Relaxed structures: IrCo3Si4

One point defect at a time was put into IrCo3Si4: Si vacancy (next to 5 Co, 2 Ir and 6 Si); Si-on-Ir antisite. The perfect cell has 32 atoms. Its lattice was held, and the atoms relaxed.

A neutral Si vacancy (next to 5 Co, 2 Ir and 6 Si) in IrCo3Si4 (R3), 32-atom cell, spin-polarized, relaxed in PBE (GPAW):
31
Lattice="-6.4139 3.7031 -2.6254 -6.4139 -3.7031 2.6254 0 7.4061 2.6254" pbc="T T T"
Si -4.79 3.532 -1.668
Si -9.634 1.843 0.017
Si -3.278 1.988 0.034
Si -6.394 7.389 0.019
Ir -6.431 3.697 0.18
Si -4.838 -0.199 0.846
Si -7.342 9.864 0.838
Si -7.029 1.478 0.851
Si -0.613 1.457 0.851
Si -10.587 4.276 0.875
Si -1.757 5.312 0.85
Si -8.029 5.351 0.864
Si -3.844 6.909 0.855
Co -8.905 0.394 1.64
Co -5.49 -2.39 1.702
Co -2.553 0.472 1.677
Co -4.796 1.941 1.722
Co -11.219 2.051 1.655
Co -8.718 3.123 1.69
Co -2.287 3.144 1.721
Co -12.115 6.007 1.734
Co -5.799 5.987 1.742
Co -8.004 7.536 1.674
Co -5.514 8.69 1.71
Si -6.311 3.715 2.583
Ir -6.453 0.019 2.853
Ir -9.628 5.495 2.861
Ir -3.172 5.577 2.872
Si -3.835 3.337 3.414
Si -7.377 6.115 3.476
Co -7.931 3.816 4.269

A neutral Si-on-Ir antisite in IrCo3Si4 (R3), 32-atom cell, spin-polarized, relaxed in PBE (GPAW):
{"group": "R3", "cell": {"a": 12.828, "c": 7.876}, "sites": [["Co", "9b", 0.0506, 0.1903, 0.4605], ["Co", "9b", 0.0516, 0.6982, 0.4461], ["Co", "9b", 0.1331, 0.0166, 0.1149], ["Co", "9b", 0.1661, 0.4644, 0.4403], ["Ir", "9b", 0.1621, 0.3354, 0.977], ["Si", "3a", 0, 0, 0.3286], ["Si", "3a", 0, 0, 0.6452], ["Si", "9b", 0.0111, 0.3826, 0.8968], ["Si", "9b", 0.0179, 0.8812, 0.9002], ["Si", "9b", 0.0339, 0.8174, 0.2262], ["Si", "9b", 0.1671, 0.8327, 0.663], ["Si", "9b", 0.1774, 0.7163, 0.217]]}
